Crystal record: Ta4Co2C (Fd-3m)

The starting structure is Materials Project mp-1194051.

Method
VASP relaxed the atoms and the lattice in PBE, with PBE PAW potentials (C, Co, Ta_pv), a 520 eV cutoff, Gaussian smearing of 0.1 eV and 4×4×4 k-points along the computed cell's own vectors. The spins are collinear and spin–orbit coupling is left out, so no moment has an orbital part. An atom's moment is the part within a sphere round it, so the atoms' moments needn't add up to the cell's. In a test, such moments on V to Ni lay typically 0.2 to 0.4 μB from measured ordered moments. In a test, a search of spin orders like the one below ended with antiparallel spins for three in four known antiferromagnets, and with parallel ones for seven in eight ferromagnets.

Computing times, on virtual CPUs of a shared server
Method | k-points | Work | Runs | Total CPU time
PBE (VASP) | 4×4×4 | 1 cell of 28 atoms, relaxed | 4 | 4.2 h
A total includes any relaxation, mostly from another method's geometry, and further runs for band edges, spin states, other properties or references, whose cells and meshes can differ.

The PBE formation energy is against the pure elements, each relaxed by the same method, and has no fitted corrections. In a test on known compounds, such values lay typically 0.05 eV per atom from measured enthalpies, and over 0.18 in one case of ten. It doesn't show whether the crystal is stable against other compounds.

Results
Net spin moment of the 28-atom cell: PBE gives 7.13 μB
Formation energy: PBE gives −0.394 eV/atom
Volume: PBE gives 14.14 Å³ per atom

In PBE the state given has parallel spins, and no gap or one of under 0.1 eV. Its spins started with sizes of 2.5 μB on Co. The crystal was first relaxed from a start with parallel spins, and two other patterns of signs were then tried at that geometry. The first state is the one given. The nearest other had antiparallel spins that cancel, and lay 16 meV per atom of Co above it. An order that wasn't tried may lie lower. The relaxation kept the symmetry of the atoms and their starting spins. Any distortions of under 0.02 Å were then averaged out.

Structure
The crystal is cubic (Fd-3m). Its 28-atom cell in extended XYZ format, in Å:
28
Lattice="0 5.8282 5.8282 5.8282 0 5.8282 5.8282 5.8282 0" pbc="T T T"
C 1.457 4.371 4.371
C 4.371 1.457 4.371
C 4.371 4.371 1.457
C 1.457 1.457 1.457
Co 4.855 6.801 6.801
Co 6.801 4.855 6.801
Co 6.801 6.801 4.855
Co 4.855 4.855 4.855
Co 9.715 7.769 7.769
Co 7.769 9.715 7.769
Co 7.769 7.769 9.715
Co 9.715 9.715 9.715
Ta 7.285 4.371 4.371
Ta 4.371 7.285 4.371
Ta 4.371 4.371 7.285
Ta 7.285 7.285 7.285
Ta 5.828 5.828 9.486
Ta 5.828 5.828 2.171
Ta 5.828 9.486 5.828
Ta 5.828 2.171 5.828
Ta 9.486 5.828 5.828
Ta 2.171 5.828 5.828
Ta 2.914 2.914 5.085
Ta 2.914 2.914 0.743
Ta 2.914 5.085 2.914
Ta 2.914 0.743 2.914
Ta 5.085 2.914 2.914
Ta 0.743 2.914 2.914

Spin moments in μB, in the same order of atoms:
PBE: −0.01 −0.01 −0.01 −0.01 0.65 0.65 0.65 0.65 0.65 0.65 0.65 0.65 0.03 0.03 0.03 0.03 0.11 0.11 0.11 0.11 0.11 0.11 0.11 0.11 0.11 0.11 0.11 0.11